Triclinic C26H8I2F14N2O4 from first principles

This crystal was modelled from C26H8Br2F14N2O4 (P-1) by replacing Br by I.

Structure relaxed by r2SCAN+D3(BJ) in our DFT code. Also run on that structure: G0W0@PBEsol (VASP).

Computing times, on virtual CPUs of a shared Intel Xeon server
Method | k-points | One run
r2SCAN+D3(BJ) (our DFT code) | 4×2×2 | 2.2 min on 2 CPUs
OFR2 (VASP) | 4×2×2 | not given
r2SCAN+D4 (VASP) | 4×2×2 | not given
HISS+SOC (our DFT code) | 3×2×2 | 10 min on 16 CPUs
HSE06+D3(BJ) (our DFT code) | 3×2×2 | 2.4 min on 6 CPUs
G0W0@PBEsol (VASP) | 3×1×1 | not given
evGW0@r2SCAN (VASP) | 2×1×1 | not given
One run is the wall time to compute the 56-atom cell from scratch, at fixed geometry with those k-points, plus any analysis of its bands, orbitals and charges, which differs between methods. Semilocal runs correct the energies, forces and stresses of HISS+SOC (our DFT code) and HSE06+D3(BJ) (our DFT code) for a coarse k-mesh, and a single run's time leaves them out.

The G0W0@PBEsol gap is rough, as its basis and k-mesh aren't fully converged. Spin-orbit coupling is left out of the properties listed below, though the crystal holds I. The formation energy's elemental references include diamond-cubic C and the I2 molecule.

The crystal is triclinic (P-1). Its primitive cell in POSCAR format:
C26H8I2F14N2O4
1.0
5.2721 0.0239 0.0088
-2.5779 11.0867 -0.2979
-1.8265 -1.6756 11.2699
H C N O F I
8 26 2 4 14 2
Direct
0.0513 0.6998 0.5288
0.9487 0.3002 0.4712
0.6162 0.1206 0.6957
0.3838 0.8794 0.3043
0.982 0.3963 0.2233
0.018 0.6037 0.7767
0.2183 0.3263 0.2963
0.7817 0.6737 0.7037
0.5899 0.5343 0.3778
0.4101 0.4657 0.6222
0.6809 0.6691 0.4111
0.3191 0.3309 0.5889
0.9064 0.7405 0.4829
0.0936 0.2595 0.5171
0.9541 0.8704 0.4948
0.0459 0.1296 0.5052
0.1783 0.9502 0.5701
0.8217 0.0498 0.4299
0.2334 0.0775 0.5754
0.7666 0.9225 0.4246
0.4706 0.1573 0.6454
0.5294 0.8427 0.3546
0.5101 0.2796 0.6493
0.4899 0.7204 0.3507
0.732 0.38 0.7181
0.268 0.62 0.2819
0.1897 0.3937 0.24
0.8103 0.6063 0.76
0.274 0.3597 0.1219
0.726 0.6403 0.8781
0.0866 0.2428 0.043
0.9134 0.7572 0.957
0.2043 0.1827 0.9419
0.7957 0.8173 0.0581
0.3468 0.5124 0.2989
0.6532 0.4876 0.7011
0.6926 0.4556 0.4092
0.3074 0.5444 0.5908
0.9407 0.3768 0.7764
0.0593 0.6232 0.2236
0.522 0.3396 0.1436
0.478 0.6604 0.8564
0.2859 0.452 0.0594
0.7141 0.548 0.9406
0.0239 0.158 0.1131
0.9761 0.842 0.8869
0.864 0.2705 0.9948
0.136 0.7295 0.0052
0.3444 0.2669 0.8918
0.6556 0.7331 0.1082
0.0075 0.1098 0.8584
0.9925 0.8902 0.1416
0.3598 0.1145 0.985
0.6402 0.8855 0.015
0.4281 0.8779 0.6864
0.5719 0.1221 0.3136

Band gap (eV): r2SCAN+D3(BJ) gives 1.83, G0W0@PBEsol gives 3.37
Formation energy (eV/atom): r2SCAN+D3(BJ) gives −0.727
Volume per atom (Å³): r2SCAN+D3(BJ) gives 11.73
Bulk modulus (GPa): r2SCAN+D3(BJ) gives 11

In r2SCAN+D3(BJ) the gap is nearly direct; the valence edge is mainly C p and I p; the conduction edge is mainly C p. The self-consistent evGW0@r2SCAN in the program VASP gives a band gap of 3.75 eV.

At 0 K, rVV10 in our DFT code finds no imaginary vibration at the zone centre.